Monoclinic MnBO3 from first principles

The starting structure is Materials Project mp-1289597.

Method
VASP relaxed the atoms and the lattice in PBE+U, with PBE PAW potentials (B, O, Mn_pv), a 520 eV cutoff, Gaussian smearing of 0.05 eV, U = 3.9 eV on Mn d and 6×6×5 k-points along the computed cell's own vectors. r2SCAN was run once at that geometry, with no U, from the same starting spins. The spins are collinear and spin–orbit coupling is left out, so no moment has an orbital part. An atom's moment is the part within a sphere round it, so the atoms' moments needn't add up to the cell's. In a test, such moments on V to Ni lay typically 0.2 to 0.4 μB from measured ordered moments. In a test, a search of spin orders like the one below ended with antiparallel spins for three in four known antiferromagnets, and with parallel ones for seven in eight ferromagnets.

Computing times, on virtual CPUs of a shared Intel Xeon server
Method | k-points | Work | Runs | Total CPU time
PBE+U (VASP) | 6×6×5 | 1 cell of 10 atoms, relaxed | 5 | 41 min
r2SCAN (VASP) | 6×6×5 | 1 cell of 10 atoms, fixed geometry | 1 | 14 min
A total includes any relaxation, mostly from another method's geometry, and further runs for band edges, spin states, other properties or references, whose cells and meshes can differ.

The PBE+U formation energy is against the pure elements, each relaxed by the same method but with no U on Mn. It includes the fitted corrections of Wang et al. (2021) that the Materials Project uses: −0.687 eV for each O and −1.668 eV for each Mn. In a test on known compounds, such values lay typically 0.05 eV per atom from measured enthalpies, and over 0.18 in one case of ten. It doesn't show whether the crystal is stable against other compounds.

Structure
The crystal is monoclinic (C2/c). Its 10-atom cell in fractional coordinates:
a, b, c = 4.761, 4.761, 5.919 Å; α, β, γ = 118.34°, 118.34°, 57.7°
B 0.2651 0.7349 0.25
B 0.7349 0.2651 0.75
O 0.5619 0.7382 0.2651
O 0.0389 0.9611 0.75
O 0.7382 0.5619 0.7651
O 0.2618 0.4381 0.2349
O 0.9611 0.0389 0.25
O 0.4381 0.2618 0.7349
Mn 0.5 0 0
Mn 0 0.5 0.5

Spin moments in μB, in the same order of atoms:
PBE+U: 0.02 0.02 −0.02 −0.06 −0.02 −0.02 −0.06 −0.02 3.96 3.96
r2SCAN: 0.02 0.02 0.01 −0.02 0.01 0.01 −0.02 0.01 3.84 3.84

Results
Property | Method and value
Net spin moment of the 10-atom cell | PBE+U gives 8.00 μB, r2SCAN gives 8.00 μB
Formation energy | PBE+U gives −2.413 eV/atom
Volume | PBE+U gives 9.53 Å³ per atom

In PBE+U the state given has parallel spins, and a gap at the computed k-points. Its spins started with sizes of 5 μB on Mn. The crystal was first relaxed from a start with parallel spins, and two other patterns of signs were then tried at that geometry. The first state is the one given. The nearest other had antiparallel spins that cancel, and lay 14 meV per atom of Mn above it. An order that wasn't tried may lie lower. The relaxation kept the symmetry of the atoms and their starting spins. Any distortions of under 0.02 Å were then averaged out.